Relaxed structures: Rb4CdZnSn2

In Rb4CdZnSn2, one Zn atom in 4 was replaced by Cu, Ag or In. All runs used one cell of 32 atoms, in which the atoms and the lattice relaxed.

Rb4CdZnSn2 (C2/m), relaxed in PBEsol:
{"group": "C2/m", "cell": {"a": 8.495, "b": 11.224, "c": 6.576, "beta": 90.95}, "sites": [["Cd", "2a", 0, 0, 0], ["Rb", "8j", 0.1465, 0.3302, 0.75], ["Sn", "4i", 0.2475, 0, 0.7368], ["Zn", "2c", 0, 0, 0.5]]}

Cu substituting for Zn in Rb4CdZnSn2 (C2/m), 1 in 4, spin-polarized, relaxed in r2SCAN:
{"group": "C2/m", "cell": {"a": 13.396, "b": 22.654, "c": 10.782, "beta": 127.41}, "sites": [["Cd", "4h", 0, 0.2502, 0.5], ["Cd", "4i", 0.2463, 0.5, 0.0009], ["Cu", "2b", 0, 0.5, 0], ["Rb", "8j", 0.0508, 0.1662, 0.8523], ["Rb", "8j", 0.0519, 0.3362, 0.8555], ["Rb", "8j", 0.1993, 0.4169, 0.6474], ["Rb", "8j", 0.1995, 0.0831, 0.649], ["Sn", "4i", 0.0012, 0, 0.242], ["Sn", "4i", 0.0062, 0.5, 0.2408], ["Sn", "8j", 0.2465, 0.2498, 0.2564], ["Zn", "2a", 0, 0, 0], ["Zn", "4f", 0.25, 0.25, 0.5]]}

Cu substituting for Zn in Rb4CdZnSn2 (C2/m), 1 in 4, spin-polarized, relaxed in PBEsol:
{"group": "C2/m", "cell": {"a": 13.113, "b": 22.46, "c": 10.587, "beta": 126.89}, "sites": [["Cd", "4h", 0, 0.2503, 0.5], ["Cd", "4i", 0.2423, 0.5, 0.0012], ["Cu", "2b", 0, 0.5, 0], ["Rb", "8j", 0.0503, 0.3363, 0.8531], ["Rb", "8j", 0.0513, 0.1657, 0.852], ["Rb", "8j", 0.1986, 0.0846, 0.6471], ["Rb", "8j", 0.2006, 0.4157, 0.6489], ["Sn", "4i", 0.0002, 0, 0.7556], ["Sn", "4i", 0.0108, 0.5, 0.249], ["Sn", "8j", 0.245, 0.25, 0.2515], ["Zn", "2a", 0, 0, 0], ["Zn", "4f", 0.25, 0.25, 0.5]]}

Ag substituting for Zn in Rb4CdZnSn2 (C2/m), 1 in 4, spin-polarized, relaxed in r2SCAN:
{"group": "C2/m", "cell": {"a": 13.35, "b": 22.758, "c": 10.786, "beta": 127.09}, "sites": [["Ag", "2a", 0, 0, 0], ["Cd", "4h", 0, 0.2505, 0.5], ["Cd", "4i", 0.2427, 0, 0.9947], ["Rb", "8j", 0.0513, 0.164, 0.8535], ["Rb", "8j", 0.0529, 0.3334, 0.8542], ["Rb", "8j", 0.1985, 0.4167, 0.6459], ["Rb", "8j", 0.2032, 0.0847, 0.6501], ["Sn", "4i", 0.0034, 0.5, 0.7616], ["Sn", "4i", 0.0066, 0, 0.2589], ["Sn", "8j", 0.2467, 0.2489, 0.2566], ["Zn", "2b", 0, 0.5, 0], ["Zn", "4f", 0.25, 0.25, 0.5]]}

Ag substituting for Zn in Rb4CdZnSn2 (C2/m), 1 in 4, spin-polarized, relaxed in PBEsol:
{"group": "C2/m", "cell": {"a": 13.114, "b": 22.456, "c": 10.651, "beta": 126.88}, "sites": [["Ag", "2b", 0, 0.5, 0], ["Cd", "4h", 0, 0.2493, 0.5], ["Cd", "4i", 0.2432, 0.5, 0.9957], ["Rb", "8j", 0.051, 0.3366, 0.8526], ["Rb", "8j", 0.0528, 0.166, 0.854], ["Rb", "8j", 0.1985, 0.0839, 0.6467], ["Rb", "8j", 0.2028, 0.4147, 0.6496], ["Sn", "4i", 0.0008, 0, 0.7569], ["Sn", "4i", 0.0079, 0.5, 0.2611], ["Sn", "8j", 0.2448, 0.2512, 0.2525], ["Zn", "2a", 0, 0, 0], ["Zn", "4f", 0.25, 0.25, 0.5]]}

In substituting for Zn in Rb4CdZnSn2 (C2/m), 1 in 4, relaxed in r2SCAN:
{"group": "C2/m", "cell": {"a": 13.076, "b": 22.77, "c": 10.829, "beta": 125.95}, "sites": [["Cd", "4h", 0, 0.2497, 0.5], ["Cd", "4i", 0.2487, 0, 0.0006], ["In", "2b", 0, 0.5, 0], ["Rb", "8j", 0.0536, 0.3339, 0.8554], ["Rb", "8j", 0.0551, 0.165, 0.8582], ["Rb", "8j", 0.1929, 0.0841, 0.6392], ["Rb", "8j", 0.2023, 0.4146, 0.6475], ["Sn", "4i", 0.0028, 0, 0.2443], ["Sn", "4i", 0.0031, 0.5, 0.2585], ["Sn", "8j", 0.2468, 0.2506, 0.257], ["Zn", "2a", 0, 0, 0], ["Zn", "4f", 0.25, 0.25, 0.5]]}

In substituting for Zn in Rb4CdZnSn2 (C2/m), 1 in 4, relaxed in PBEsol:
{"group": "C2/m", "cell": {"a": 12.869, "b": 22.467, "c": 10.711, "beta": 125.88}, "sites": [["Cd", "4h", 0, 0.2498, 0.5], ["Cd", "4i", 0.2474, 0, 0.001], ["In", "2b", 0, 0.5, 0], ["Rb", "8j", 0.0536, 0.3343, 0.8551], ["Rb", "8j", 0.0542, 0.1644, 0.8565], ["Rb", "8j", 0.1937, 0.0847, 0.6401], ["Rb", "8j", 0.2017, 0.4139, 0.6472], ["Sn", "4i", 0.0039, 0.5, 0.2612], ["Sn", "4i", 0.0055, 0, 0.2486], ["Sn", "8j", 0.2448, 0.2506, 0.2534], ["Zn", "2a", 0, 0, 0], ["Zn", "4f", 0.25, 0.25, 0.5]]}
